Crystal record: Ca2PdGa3Al4 (P-4m2)

This crystal was built from Ca2CuGa3Al4 (P-4m2) by replacing Cu by Pd.

r2SCAN: meta-GGA DFT, gave the structure
HSE06: hybrid DFT, relaxed for itself
PBEsol: plane-wave DFT, relaxed for itself
PET-OMat-S: machine-learned potential, relaxed for itself

Computing times, on virtual CPUs of a shared AMD EPYC server
Method | k-points | One run
r2SCAN | 8×8×3 | 53 s on 1 CPU
PBEsol | 8×8×3 | 35 s on 1 CPU
r2SCAN+rVV10 | 8×8×3 | 43 s on 1 CPU
HSE06 | 8×8×3 | 88 s on 6 CPUs
PET-OMat-S | n/a | under 1 s on 1 CPU
One run is the wall time to compute the 10-atom cell from scratch, at fixed geometry with those k-points, plus any analysis of its bands, orbitals and charges, which differs between methods.

HSE06 tends to make a metal's bands too wide and its moments too large, so a GGA is often nearer to measurement. The density of states is a broadened average over interpolated bands, and can be 20% or more from the value at the Fermi level itself.

data_Ca2PdGa3Al4
_symmetry_space_group_name_H-M 'P-4m2'
_symmetry_Int_Tables_number 115
_cell_length_a 4.213
_cell_length_b 4.213
_cell_length_c 10.957
_cell_angle_alpha 90
_cell_angle_beta 90
_cell_angle_gamma 90
loop_
_atom_site_label
_atom_site_fract_x
_atom_site_fract_y
_atom_site_fract_z
Al1 0.5 0.5 0.5
Al2 0 0 0.5
Al3 0.5 0 0.1286
Ca1 0 0.5 0.2451
Pd1 0 0 0
Ga1 0.5 0.5 0
Ga2 0.5 0 0.3585

At 0 K, PBEsol finds no imaginary vibration at the zone centre.

Formation energy (eV/atom): r2SCAN gives −0.501, HSE06 gives −0.490, PBEsol gives −0.458, PET-OMat-S gives −0.437
Volume per atom (Å³): r2SCAN gives 19.45, HSE06 gives 19.68, PBEsol gives 19.15, PET-OMat-S gives 19.96
Bulk modulus (GPa): r2SCAN gives 72, HSE06 gives 69, PBEsol gives 71, PET-OMat-S gives 61
Density of states at E_F (states/eV per atom): r2SCAN gives 0.29, HSE06 gives 0.27, PBEsol gives 0.33
Shear modulus (GPa): r2SCAN gives 33, HSE06 gives 30, PBEsol gives 30, PET-OMat-S gives 27
Debye temperature from elasticity (K): r2SCAN gives 343, HSE06 gives 327, PBEsol gives 324, PET-OMat-S gives 312

It has no band gap in r2SCAN. It has none in HSE06 either.